Relaxed structures: SrTiO3

In SrTiO3, one Sr atom in 8 was replaced by Gd or Er. All runs used one cell of 40 atoms, in which the atoms and the lattice relaxed.

Gd substituting for Sr in SrTiO3 (Pm-3m), 1 in 8, spin-polarized, relaxed in PBEsol (our DFT code) (doubtful: the cell's symmetry or starting geometry may have kept it from a lower structure):
{"group": "Pm-3m", "cell": {"a": 7.772}, "sites": [["Gd", "1a", 0, 0, 0], ["O", "12i", 0, 0.2441, 0.2441], ["O", "12j", 0.2483, 0.2483, 0.5], ["Sr", "1b", 0.5, 0.5, 0.5], ["Sr", "3c", 0, 0.5, 0.5], ["Sr", "3d", 0, 0, 0.5], ["Ti", "8g", 0.2496, 0.2496, 0.2496]]}

Gd substituting for Sr in SrTiO3 (Pm-3m), 1 in 8, spin-polarized, relaxed in r2SCAN (VASP) (doubtful: the cell's symmetry or starting geometry may have kept it from a lower structure):
{"group": "Pm-3m", "cell": {"a": 7.817}, "sites": [["Gd", "1a", 0, 0, 0], ["O", "12i", 0, 0.2436, 0.2436], ["O", "12j", 0.2482, 0.2482, 0.5], ["Sr", "1b", 0.5, 0.5, 0.5], ["Sr", "3c", 0, 0.5, 0.5], ["Sr", "3d", 0, 0, 0.5], ["Ti", "8g", 0.2497, 0.2497, 0.2497]]}

Er substituting for Sr in SrTiO3 (Pm-3m), 1 in 8, spin-polarized, relaxed in PBEsol (our DFT code) (doubtful: the cell's symmetry or starting geometry may have kept it from a lower structure):
{"group": "Pm-3m", "cell": {"a": 7.769}, "sites": [["Er", "1a", 0, 0, 0], ["O", "12i", 0, 0.2454, 0.2454], ["O", "12j", 0.2485, 0.2485, 0.5], ["Sr", "1b", 0.5, 0.5, 0.5], ["Sr", "3c", 0, 0.5, 0.5], ["Sr", "3d", 0, 0, 0.5], ["Ti", "8g", 0.2494, 0.2494, 0.2494]]}

Er substituting for Sr in SrTiO3 (Pm-3m), 1 in 8, spin-polarized, relaxed in r2SCAN (VASP) (doubtful: the cell's symmetry or starting geometry may have kept it from a lower structure):
{"group": "Pm-3m", "cell": {"a": 7.812}, "sites": [["Er", "1a", 0, 0, 0], ["O", "12i", 0, 0.2441, 0.2441], ["O", "12j", 0.2483, 0.2483, 0.5], ["Sr", "1b", 0.5, 0.5, 0.5], ["Sr", "3c", 0, 0.5, 0.5], ["Sr", "3d", 0, 0, 0.5], ["Ti", "8g", 0.2494, 0.2494, 0.2494]]}
